Relaxed structures: Mg3Pb4S7

One point defect at a time was put into Mg3Pb4S7: Mg vacancy (site 2 of 2); Pb vacancy (site 2 of 2). The perfect cell has 42 atoms. Its lattice was held, and the atoms relaxed.

Mg3Pb4S7 (R-3m), relaxed in r2SCAN+rVV10 (our DFT code):
{"group": "R-3m", "cell": {"a": 3.942, "c": 69.851}, "sites": [["Mg", "3b", 0, 0, 0.5], ["Mg", "6c", 0, 0, 0.208], ["Pb", "6c", 0, 0, 0.0786], ["Pb", "6c", 0, 0, 0.3595], ["S", "3a", 0, 0, 0], ["S", "6c", 0, 0, 0.146], ["S", "6c", 0, 0, 0.2809], ["S", "6c", 0, 0, 0.4389]]}

Mg3Pb4S7 (started in R-3m), relaxed in LDA (CP2K):
{"group": "C2/m", "cell": {"a": 6.755, "b": 3.9, "c": 22.884, "beta": 95.65}, "sites": [["Mg", "2d", 0, 0.5, 0.5], ["Mg", "4i", 0.2081, 0, 0.6267], ["Pb", "4i", 0.0781, 0, 0.2329], ["Pb", "4i", 0.1406, 0.5, 0.9224], ["S", "2a", 0, 0, 0], ["S", "4i", 0.0618, 0.5, 0.6872], ["S", "4i", 0.1459, 0, 0.4368], ["S", "4i", 0.2187, 0.5, 0.1554]]}

A neutral Mg vacancy (site 2 of 2) in Mg3Pb4S7 (R-3m), 42-atom cell, relaxed in r2SCAN (our DFT code):
{"group": "C2/m", "cell": {"a": 6.86, "b": 11.881, "c": 23.464, "beta": 95.59}, "sites": [["Mg", "4h", 0, 0.3334, 0.5], ["Mg", "4i", 0.2234, 0.5, 0.6135], ["Mg", "8j", 0.1952, 0.1573, 0.6136], ["Pb", "4i", 0.0782, 0.5, 0.2393], ["Pb", "4i", 0.1402, 0, 0.9206], ["Pb", "8j", 0.0804, 0.1674, 0.2392], ["Pb", "8j", 0.1402, 0.3333, 0.9204], ["S", "2b", 0, 0.5, 0], ["S", "4g", 0, 0.1662, 0], ["S", "4i", 0.0605, 0, 0.6813], ["S", "4i", 0.1184, 0.5, 0.4346], ["S", "4i", 0.2225, 0, 0.1551], ["S", "8j", 0.0633, 0.3332, 0.6895], ["S", "8j", 0.1581, 0.1798, 0.4347], ["S", "8j", 0.2162, 0.3312, 0.1552]]}

A neutral Mg vacancy (site 2 of 2) in Mg3Pb4S7 (R-3m), 42-atom cell, relaxed in PBEsol (our DFT code):
{"group": "C2/m", "cell": {"a": 6.808, "b": 11.792, "c": 23.212, "beta": 95.61}, "sites": [["Mg", "4h", 0, 0.3334, 0.5], ["Mg", "4i", 0.2208, 0.5, 0.615], ["Mg", "8j", 0.1972, 0.1588, 0.615], ["Pb", "4i", 0.0775, 0.5, 0.2389], ["Pb", "4i", 0.1403, 0, 0.9205], ["Pb", "8j", 0.0806, 0.1677, 0.2388], ["Pb", "8j", 0.1402, 0.3333, 0.9205], ["S", "2b", 0, 0.5, 0], ["S", "4g", 0, 0.1665, 0], ["S", "4i", 0.0611, 0, 0.683], ["S", "4i", 0.1212, 0.5, 0.4348], ["S", "4i", 0.2207, 0, 0.1559], ["S", "8j", 0.0627, 0.3333, 0.688], ["S", "8j", 0.1568, 0.1785, 0.4349], ["S", "8j", 0.2176, 0.3323, 0.156]]}

A neutral Mg vacancy (site 2 of 2) in Mg3Pb4S7 (R-3m), 42-atom cell, relaxed in r2SCAN+rVV10 (our DFT code):
{"group": "C2/m", "cell": {"a": 6.827, "b": 11.825, "c": 23.395, "beta": 95.58}, "sites": [["Mg", "4h", 0, 0.3334, 0.5], ["Mg", "4i", 0.2225, 0.5, 0.6139], ["Mg", "8j", 0.1958, 0.158, 0.6139], ["Pb", "4i", 0.0782, 0.5, 0.2392], ["Pb", "4i", 0.1401, 0, 0.9203], ["Pb", "8j", 0.0801, 0.1672, 0.2391], ["Pb", "8j", 0.1403, 0.3334, 0.9205], ["S", "2b", 0, 0.5, 0], ["S", "4g", 0, 0.1663, 0], ["S", "4i", 0.0607, 0, 0.6817], ["S", "4i", 0.1201, 0.5, 0.4348], ["S", "4i", 0.2225, 0, 0.1555], ["S", "8j", 0.0633, 0.3332, 0.6888], ["S", "8j", 0.1572, 0.179, 0.4349], ["S", "8j", 0.2162, 0.3312, 0.1555]]}

A neutral Pb vacancy (site 2 of 2) in Mg3Pb4S7 (R-3m), 42-atom cell, relaxed in r2SCAN (our DFT code):
41
Lattice="-5.9407 -3.4299 0 -5.9407 3.4299 0 1.9802 -1.1433 -23.3523" pbc="T T T"
Pb -3.961 -2.286 -21.478
Pb -1.981 1.143 -21.478
S -5.94 -3.375 -19.675
S -7.968 -0.027 -19.675
S -3.913 -0.027 -19.676
Pb -1.968 -1.15 -17.941
Pb -5.941 -1.13 -17.941
Pb -3.972 2.28 -17.941
S -3.96 -2.287 -16.023
S -1.98 1.143 -16.023
S -5.941 1.143 -15.933
Mg -7.915 0.003 -14.619
Mg -3.966 0.003 -14.619
Mg 0 -0.006 -14.619
S -5.941 -1.157 -13.147
S -9.89 -1.137 -13.147
S -1.991 -1.137 -13.145
Mg -7.921 -2.286 -11.691
Mg -3.961 -2.287 -11.691
Mg -5.94 1.143 -11.687
S -7.917 -0.001 -10.238
S -3.966 0.003 -10.239
S 0.003 -0.002 -10.238
Mg -5.941 -1.142 -8.763
Mg -1.979 -1.144 -8.761
Mg -3.962 2.286 -8.763
S -3.95 -2.281 -7.39
S -5.951 1.149 -7.386
S -1.98 1.132 -7.39
Pb -7.921 0.003 -5.447
Pb -3.958 -0.002 -5.448
Pb -0.003 -0.001 -5.447
S -1.98 -1.143 -3.756
S -5.941 -1.143 -3.634
S -3.961 2.286 -3.634
Pb -3.951 -2.281 -1.699
Pb -5.951 1.149 -1.7
Pb -1.98 1.132 -1.699
S -5.894 -3.402 -0.021
S -7.921 -0.055 -0.021
S -4.008 0.028 -0.021

A neutral Pb vacancy (site 2 of 2) in Mg3Pb4S7 (R-3m), 42-atom cell, relaxed in PBEsol (our DFT code):
41
Lattice="-5.8959 -3.404 0 -5.8959 3.404 0 1.9653 -1.1347 -23.1012" pbc="T T T"
Pb -3.931 -2.269 -21.262
Pb -1.966 1.135 -21.262
S -5.896 -3.358 -19.478
S -7.901 -0.023 -19.478
S -3.891 -0.023 -19.478
Pb -5.896 -1.121 -17.761
Pb -1.953 -1.142 -17.761
Pb -3.943 2.262 -17.761
S -3.93 -2.269 -15.865
S -1.965 1.135 -15.865
S -5.896 1.135 -15.783
Mg -7.858 0.002 -14.476
Mg -3.934 0.002 -14.476
Mg 0 -0.004 -14.476
S -9.817 -1.129 -13.01
S -5.896 -1.146 -13.01
S -1.975 -1.129 -13.009
Mg -3.931 -2.27 -11.567
Mg -5.895 1.134 -11.569
Mg -1.965 1.135 -11.567
S -7.858 -0.001 -10.119
S -3.935 0.003 -10.119
S 0.002 -0.002 -10.119
Mg -5.896 -1.134 -8.66
Mg -1.964 -1.135 -8.66
Mg -3.931 2.269 -8.66
S -3.923 -2.265 -7.29
S -5.903 1.139 -7.287
S -1.965 1.126 -7.29
Pb -7.861 0.002 -5.379
Pb -3.929 -0.001 -5.379
Pb -0.002 -0.001 -5.379
S -1.965 -1.135 -3.683
S -5.896 -1.134 -3.581
S -3.931 2.269 -3.581
Pb -3.919 -2.262 -1.686
Pb -5.908 1.142 -1.686
Pb -1.966 1.121 -1.686
S -5.855 -3.38 -0.009
S -7.861 -0.048 -0.009
S -3.972 0.024 -0.009

A neutral Pb vacancy (site 2 of 2) in Mg3Pb4S7 (R-3m), 42-atom cell, relaxed in r2SCAN+rVV10 (our DFT code):
41
Lattice="-5.9125 -3.4136 0 -5.9125 3.4136 0 1.9708 -1.1379 -23.2837" pbc="T T T"
Pb -3.942 -2.276 -21.423
Pb -1.971 1.138 -21.423
S -5.913 -3.372 -19.635
S -7.92 -0.021 -19.635
S -3.905 -0.021 -19.634
Pb -5.913 -1.124 -17.9
Pb -1.959 -1.145 -17.899
Pb -3.953 2.269 -17.9
S -3.941 -2.275 -15.987
S -1.971 1.137 -15.987
S -5.912 1.138 -15.902
Mg -7.878 0.003 -14.583
Mg -3.947 0.003 -14.583
Mg 0 -0.007 -14.583
S -5.912 -1.15 -13.113
S -9.843 -1.132 -13.113
S -1.981 -1.132 -13.111
Mg -7.883 -2.275 -11.659
Mg -3.942 -2.276 -11.659
Mg -5.912 1.137 -11.657
S -7.881 -0.001 -10.205
S -3.947 0.003 -10.205
S 0.003 -0.002 -10.205
Mg -5.912 -1.137 -8.735
Mg -1.97 -1.138 -8.735
Mg -3.942 2.275 -8.735
S -3.932 -2.27 -7.358
S -5.922 1.144 -7.355
S -1.971 1.126 -7.358
Pb -7.883 0.002 -5.425
Pb -3.94 -0.001 -5.425
Pb -0.001 -0.001 -5.425
S -1.971 -1.138 -3.721
S -5.913 -1.138 -3.606
S -3.942 2.276 -3.606
Pb -3.932 -2.27 -1.692
Pb -5.922 1.144 -1.693
Pb -1.971 1.127 -1.692
S -5.876 -3.393 -0.004
S -7.883 -0.042 -0.004
S -3.978 0.021 -0.004
